Computed properties of Al2B4N5As (Amm2)

This crystal was built from Al2B4N5P (Amm2; itself made from BN by substitution) by replacing P by As.

The geometry is from PBE+D3(BJ) (VASP, 520 eV cutoff) under symmetry constraints. Single-point runs followed with the hybrid HSE06@PBE (GPAW).

Computing times, on virtual CPUs of a shared server
Method | k-points | One run
PBE+D3(BJ) (VASP) | 4×6×6 | not given
HSE06@PBE (GPAW) | 2×3×3 | 99 s on 2 CPUs
One run is the wall time to compute the 12-atom cell from scratch, at fixed geometry with those k-points, plus any analysis of its bands, orbitals and charges, which differs between methods.

A machine-learned potential finds that this structure, once disturbed, distorts and gains at least 233 meV per atom. The HSE06@PBE k-mesh misses a band edge, which was reached by a step of 0.15 eV along the PBE+D3(BJ) bands. In PBE+D3(BJ), the conduction edge lies off the points of symmetry and was only roughly located, which at times puts the electron mass 10% or more off.

Property | Method and value
Band gap (eV) | PBE+D3(BJ) gives 0.83, HSE06@PBE gives 1.41
Formation energy (eV/atom) | PBE+D3(BJ) gives −0.274
Volume per atom (Å³) | PBE+D3(BJ) gives 12.81
Harmonic-mean electron mass (m_e) | PBE+D3(BJ) gives 0.399

In PBE+D3(BJ) the gap is direct; the valence edge is mainly As p and N p; the conduction edge is mainly B p.

At 0 K, the machine-learned potential PET-MAD-S 1.6+D3(BJ) finds it unstable, with imaginary vibration at the zone centre (down to 172i cm⁻¹).

The crystal is orthorhombic (Amm2). Its primitive cell in JSON:
{"lattice_angstrom": [[6.3249, 0.0, 0.0], [0.0, 4.055, 2.996], [0.0, -4.055, 2.996]], "species": ["B", "B", "B", "B", "N", "N", "N", "N", "N", "Al", "Al", "As"], "fractional": [[0.0, 0.7874, 0.1306], [0.0, 0.1306, 0.7874], [0.5, 0.2594, 0.2594], [0.0, 0.3103, 0.3103], [0.0, 0.2354, 0.577], [0.0, 0.577, 0.2354], [0.5, 0.0059, 0.3055], [0.0, 0.0489, 0.0489], [0.5, 0.3055, 0.0059], [0.5, 0.668, 0.0683], [0.5, 0.0683, 0.668], [0.5, 0.6033, 0.6033]]}